Relaxed structures: ZrSn3S8

A uniaxial stress strained ZrSn3S8 along [0001]. Positive strain is tensile. Indices refer to the conventional cell of the ordered crystal (R-3m). On the cubic axes of the simpler crystal in which Zr and Sn aren't told apart, [0001] is of the type <111>. The atoms and the rest of the lattice relaxed, so that the only stress is the imposed one.

ZrSn3S8 (R-3m), relaxed in PBE (VASP):
{"group": "R-3m", "cell": {"a": 7.465, "c": 18.236}, "sites": [["S", "6c", 0, 0, 0.2461], ["S", "18h", 0.0086, 0.5043, 0.7508], ["Sn", "9d", 0, 0.5, 0.5], ["Zr", "3a", 0, 0, 0]]}

ZrSn3S8 (R-3m), -1% uniaxial strain along [0001], relaxed in PBE (VASP):
{"group": "R-3m", "cell": {"a": 7.479, "c": 18.049}, "sites": [["S", "6c", 0, 0, 0.2469], ["S", "18h", 0.0081, 0.5041, 0.7506], ["Sn", "9d", 0, 0.5, 0.5], ["Zr", "3a", 0, 0, 0]]}

ZrSn3S8 (R-3m), -2% uniaxial strain along [0001], relaxed in PBE (VASP):
{"group": "R-3m", "cell": {"a": 7.494, "c": 17.866}, "sites": [["S", "6c", 0, 0, 0.2476], ["S", "18h", 0.0077, 0.5039, 0.7504], ["Sn", "9d", 0, 0.5, 0.5], ["Zr", "3a", 0, 0, 0]]}

ZrSn3S8 (R-3m), -3% uniaxial strain along [0001], relaxed in PBE (VASP):
{"group": "R-3m", "cell": {"a": 7.51, "c": 17.684}, "sites": [["S", "6c", 0, 0, 0.2483], ["S", "18h", 0.0074, 0.5037, 0.7501], ["Sn", "9d", 0, 0.5, 0.5], ["Zr", "3a", 0, 0, 0]]}

ZrSn3S8 (R-3m), -3% uniaxial strain along [0001], other dimensions held, relaxed in PBE (VASP):
{"group": "R-3m", "cell": {"a": 7.465, "c": 17.684}, "sites": [["S", "6c", 0, 0, 0.2486], ["S", "18h", 0.0055, 0.5028, 0.75], ["Sn", "9d", 0, 0.5, 0.5], ["Zr", "3a", 0, 0, 0]]}
